Relaxed structures: TiSe

In TiSe, one Ti atom in 18 was replaced by Ni, Ru or Pd. All runs used one cell of 36 atoms, in which the atoms and the lattice relaxed.

Ni substituting for Ti in TiSe (P63/mmc), 1 in 18, relaxed in r2SCAN:
{"group": "R-3m", "cell": {"a": 10.468, "c": 19.682}, "sites": [["Ni", "3a", 0, 0, 0], ["Se", "18h", 0.1063, 0.5531, 0.5916], ["Se", "18h", 0.1072, 0.2143, 0.2451], ["Se", "18h", 0.1105, 0.5552, 0.248], ["Ti", "3b", 0, 0, 0.5], ["Ti", "6c", 0, 0, 0.1571], ["Ti", "6c", 0, 0, 0.334], ["Ti", "18f", 0, 0.3583, 0], ["Ti", "18g", 0, 0.352, 0.5]]}

Ni substituting for Ti in TiSe (P63/mmc), 1 in 18, relaxed in PBEsol:
{"group": "R-3m", "cell": {"a": 10.194, "c": 19.873}, "sites": [["Ni", "3a", 0, 0, 0], ["Se", "18h", 0.1085, 0.5542, 0.5883], ["Se", "18h", 0.1087, 0.2175, 0.2471], ["Se", "18h", 0.111, 0.222, 0.5826], ["Ti", "3b", 0, 0, 0.5], ["Ti", "6c", 0, 0, 0.16], ["Ti", "6c", 0, 0, 0.3334], ["Ti", "18f", 0, 0.3492, 0], ["Ti", "18g", 0, 0.3419, 0.5]]}

Ni substituting for Ti in TiSe (P63/mmc), 1 in 18, relaxed in HSE06:
{"group": "R-3m", "cell": {"a": 10.305, "c": 19.799}, "sites": [["Ni", "3a", 0, 0, 0], ["Se", "18h", 0.1057, 0.5529, 0.5915], ["Se", "18h", 0.1073, 0.2145, 0.2452], ["Se", "18h", 0.111, 0.5555, 0.248], ["Ti", "3b", 0, 0, 0.5], ["Ti", "6c", 0, 0, 0.1579], ["Ti", "6c", 0, 0, 0.3335], ["Ti", "18f", 0, 0.359, 0], ["Ti", "18g", 0, 0.352, 0.5]]}

Ru substituting for Ti in TiSe (P63/mmc), 1 in 18, relaxed in r2SCAN:
{"group": "R-3m", "cell": {"a": 10.446, "c": 19.783}, "sites": [["Ru", "3a", 0, 0, 0], ["Se", "18h", 0.1052, 0.5526, 0.59], ["Se", "18h", 0.1074, 0.2149, 0.2455], ["Se", "18h", 0.1107, 0.5554, 0.2486], ["Ti", "3b", 0, 0, 0.5], ["Ti", "6c", 0, 0, 0.1589], ["Ti", "6c", 0, 0, 0.3341], ["Ti", "18f", 0, 0.357, 0], ["Ti", "18g", 0, 0.3475, 0.5]]}

Ru substituting for Ti in TiSe (P63/mmc), 1 in 18, relaxed in PBEsol:
{"group": "R-3m", "cell": {"a": 10.108, "c": 20.112}, "sites": [["Ru", "3a", 0, 0, 0], ["Se", "18h", 0.1097, 0.5548, 0.5829], ["Se", "18h", 0.1109, 0.2219, 0.5837], ["Se", "18h", 0.111, 0.222, 0.2498], ["Ti", "3b", 0, 0, 0.5], ["Ti", "6c", 0, 0, 0.1649], ["Ti", "6c", 0, 0, 0.3334], ["Ti", "18f", 0, 0.334, 0], ["Ti", "18g", 0, 0.3345, 0.5]]}

Ru substituting for Ti in TiSe (P63/mmc), 1 in 18, relaxed in HSE06:
{"group": "R-3m", "cell": {"a": 10.308, "c": 19.841}, "sites": [["Ru", "3a", 0, 0, 0], ["Se", "18h", 0.1044, 0.5522, 0.5916], ["Se", "18h", 0.1068, 0.2136, 0.2449], ["Se", "18h", 0.111, 0.2221, 0.5819], ["Ti", "3b", 0, 0, 0.5], ["Ti", "6c", 0, 0, 0.1588], ["Ti", "6c", 0, 0, 0.3337], ["Ti", "18f", 0, 0.3622, 0], ["Ti", "18g", 0, 0.3483, 0.5]]}

Pd substituting for Ti in TiSe (P63/mmc), 1 in 18, relaxed in r2SCAN:
{"group": "R-3m", "cell": {"a": 10.478, "c": 19.848}, "sites": [["Pd", "3a", 0, 0, 0], ["Se", "18h", 0.1004, 0.5502, 0.587], ["Se", "18h", 0.108, 0.2159, 0.2452], ["Se", "18h", 0.1105, 0.2209, 0.5828], ["Ti", "3b", 0, 0, 0.5], ["Ti", "6c", 0, 0, 0.1577], ["Ti", "6c", 0, 0, 0.3327], ["Ti", "18f", 0, 0.3576, 0], ["Ti", "18g", 0, 0.3426, 0.5]]}

Pd substituting for Ti in TiSe (P63/mmc), 1 in 18, relaxed in PBEsol:
{"group": "R-3m", "cell": {"a": 10.203, "c": 20.023}, "sites": [["Pd", "3a", 0, 0, 0], ["Se", "18h", 0.1031, 0.5515, 0.5842], ["Se", "18h", 0.1096, 0.2191, 0.2474], ["Se", "18h", 0.1103, 0.2207, 0.5837], ["Ti", "3b", 0, 0, 0.5], ["Ti", "6c", 0, 0, 0.1607], ["Ti", "6c", 0, 0, 0.3324], ["Ti", "18f", 0, 0.3472, 0], ["Ti", "18g", 0, 0.3359, 0.5]]}

Pd substituting for Ti in TiSe (P63/mmc), 1 in 18, relaxed in HSE06:
{"group": "R-3m", "cell": {"a": 10.306, "c": 19.978}, "sites": [["Pd", "3a", 0, 0, 0], ["Se", "18h", 0.0999, 0.5499, 0.5867], ["Se", "18h", 0.1081, 0.2162, 0.2451], ["Se", "18h", 0.1103, 0.2205, 0.583], ["Ti", "3b", 0, 0, 0.5], ["Ti", "6c", 0, 0, 0.158], ["Ti", "6c", 0, 0, 0.3323], ["Ti", "18f", 0, 0.3588, 0], ["Ti", "18g", 0, 0.3414, 0.5]]}
